Relaxed structures: CdZn4S5

In CdZn4S5, every Cd atom was replaced by Mg, Sn or Hg. Each began in the structure of CdZn4S5, and the atoms and the lattice relaxed within its symmetry.

CdZn4S5 (R3m), relaxed in PBE (VASP):
{"group": "R3m", "cell": {"a": 3.907, "c": 48.322}, "sites": [["Cd", "3a", 0, 0, 0.9988], ["S", "3a", 0, 0, 0.0856], ["S", "3a", 0, 0, 0.2148], ["S", "3a", 0, 0, 0.4834], ["S", "3a", 0, 0, 0.6879], ["S", "3a", 0, 0, 0.946], ["Zn", "3a", 0, 0, 0.1343], ["Zn", "3a", 0, 0, 0.2635], ["Zn", "3a", 0, 0, 0.5323], ["Zn", "3a", 0, 0, 0.7366]]}

MgZn4S5 (R3m), relaxed in PBE (VASP):
{"group": "R3m", "cell": {"a": 3.883, "c": 47.667}, "sites": [["Mg", "3a", 0, 0, 0.9999], ["S", "3a", 0, 0, 0.0517], ["S", "3a", 0, 0, 0.3147], ["S", "3a", 0, 0, 0.5168], ["S", "3a", 0, 0, 0.7843], ["S", "3a", 0, 0, 0.9157], ["Zn", "3a", 0, 0, 0.2653], ["Zn", "3a", 0, 0, 0.4672], ["Zn", "3a", 0, 0, 0.7348], ["Zn", "3a", 0, 0, 0.8662]]}

HgZn4S5 (R3m), relaxed in PBE (VASP):
{"group": "R3m", "cell": {"a": 3.912, "c": 48.503}, "sites": [["Hg", "3a", 0, 0, 0.002], ["S", "3a", 0, 0, 0.0545], ["S", "3a", 0, 0, 0.3114], ["S", "3a", 0, 0, 0.5164], ["S", "3a", 0, 0, 0.7853], ["S", "3a", 0, 0, 0.914], ["Zn", "3a", 0, 0, 0.263], ["Zn", "3a", 0, 0, 0.4678], ["Zn", "3a", 0, 0, 0.7367], ["Zn", "3a", 0, 0, 0.8655]]}

MgZn4S5 (Cm), held on the lattice of CdZn4S5, relaxed in PBE (VASP):
{"group": "Cm", "cell": {"a": 6.768, "b": 3.907, "c": 16.263, "beta": 97.96}, "sites": [["Mg", "2a", 0.4999, 0.5, 0.9998], ["S", "2a", 0.0168, 0.5, 0.5501], ["S", "2a", 0.0516, 0, 0.1551], ["S", "2a", 0.2842, 0.5, 0.3528], ["S", "2a", 0.3146, 0, 0.9438], ["S", "2a", 0.4157, 0.5, 0.7468], ["Zn", "2a", 0.2349, 0.5, 0.205], ["Zn", "2a", 0.2654, 0, 0.796], ["Zn", "2a", 0.3664, 0.5, 0.5989], ["Zn", "2a", 0.4672, 0, 0.4018]]}
